Relaxed structures: Cu2CdGeS3Te

In Cu2CdGeS3Te, every Cu atom was replaced by Li, Ag or Au. Each began in the structure of Cu2CdGeS3Te, and the atoms and the lattice relaxed within its symmetry.

Cu2CdGeS3Te (Cm), relaxed in PBEsol (GPAW):
{"group": "Cm", "cell": {"a": 7.962, "b": 7.925, "c": 6.647, "beta": 125.51}, "sites": [["Cd", "2a", 0.0125, 0.5, 0.5439], ["Cu", "4b", 0.4983, 0.2768, 0.9998], ["Ge", "2a", 0.0336, 0, 0.5324], ["S", "2a", 0.1228, 0, 0.2631], ["S", "4b", 0.1516, 0.2276, 0.795], ["Te", "2a", 0.1387, 0.5, 0.2365]]}

Li2CdGeS3Te (Cm), relaxed in PBEsol (GPAW):
{"group": "Cm", "cell": {"a": 8.139, "b": 7.907, "c": 6.915, "beta": 124.54}, "sites": [["Cd", "2a", 0.0137, 0.5, 0.5375], ["Ge", "2a", 0.0317, 0, 0.5327], ["Li", "4b", 0.4956, 0.2843, 0.9975], ["S", "2a", 0.1379, 0, 0.2975], ["S", "4b", 0.1409, 0.2244, 0.7768], ["Te", "2a", 0.1511, 0.5, 0.2491]]}

Li2CdGeS3Te (Cm), relaxed in r2SCAN (VASP):
{"group": "Cm", "cell": {"a": 8.191, "b": 8.001, "c": 6.916, "beta": 124.62}, "sites": [["Cd", "2a", 0.0124, 0.5, 0.5362], ["Ge", "2a", 0.0333, 0, 0.5341], ["Li", "4b", 0.4958, 0.2826, 0.9992], ["S", "2a", 0.1342, 0, 0.2957], ["S", "4b", 0.1408, 0.2216, 0.7755], ["Te", "2a", 0.1541, 0.5, 0.2501]]}

Ag2CdGeS3Te (Cm), relaxed in HSE06 (VASP):
{"group": "Cm", "cell": {"a": 8.333, "b": 8.062, "c": 7.245, "beta": 123.99}, "sites": [["Ag", "4b", 0.0027, 0.2181, 0.9996], ["Cd", "2a", 0.4875, 0, 0.467], ["Ge", "2a", 0.4672, 0.5, 0.466], ["S", "2a", 0.3587, 0.5, 0.6858], ["S", "4b", 0.3676, 0.2773, 0.2418], ["Te", "2a", 0.3386, 0, 0.733]]}

Ag2CdGeS3Te (Cm), relaxed in PBEsol (GPAW):
{"group": "Cm", "cell": {"a": 8.251, "b": 7.963, "c": 7.103, "beta": 124.3}, "sites": [["Ag", "4b", 0.0089, 0.2112, 0.0015], ["Cd", "2a", 0.4791, 0, 0.4648], ["Ge", "2a", 0.4672, 0.5, 0.4673], ["S", "2a", 0.3523, 0.5, 0.6887], ["S", "4b", 0.366, 0.2734, 0.2323], ["Te", "2a", 0.3442, 0, 0.746]]}

Ag2CdGeS3Te (Cm), relaxed in r2SCAN (VASP):
{"group": "Cm", "cell": {"a": 8.314, "b": 8.03, "c": 7.198, "beta": 124.01}, "sites": [["Ag", "4b", 0.0089, 0.2092, 0.001], ["Cd", "2a", 0.4795, 0, 0.4657], ["Ge", "2a", 0.4668, 0.5, 0.4663], ["S", "2a", 0.3525, 0.5, 0.6826], ["S", "4b", 0.3681, 0.2766, 0.2377], ["Te", "2a", 0.3399, 0, 0.7427]]}

Au2CdGeS3Te (Cm), relaxed in PBEsol (GPAW):
{"group": "Cm", "cell": {"a": 8.31, "b": 8.029, "c": 6.927, "beta": 124.92}, "sites": [["Au", "4b", 0.4621, 0.2998, 0.0078], ["Cd", "2a", 0.0612, 0.5, 0.5445], ["Ge", "2a", 0.0407, 0, 0.5261], ["S", "2a", 0.1723, 0, 0.3157], ["S", "4b", 0.1235, 0.2259, 0.7679], ["Te", "2a", 0.1622, 0.5, 0.2276]]}

Au2CdGeS3Te (Cm), relaxed in r2SCAN (VASP):
{"group": "Cm", "cell": {"a": 8.491, "b": 8.062, "c": 7.181, "beta": 125.79}, "sites": [["Au", "4b", 0.0838, 0.1942, 0.0294], ["Cd", "2a", 0.4599, 0.5, 0.5341], ["Ge", "2a", 0.4756, 0, 0.5261], ["S", "2a", 0.1452, 0, 0.3185], ["S", "4b", 0.1265, 0.2747, 0.7495], ["Te", "2a", 0.0568, 0.5, 0.2291]]}
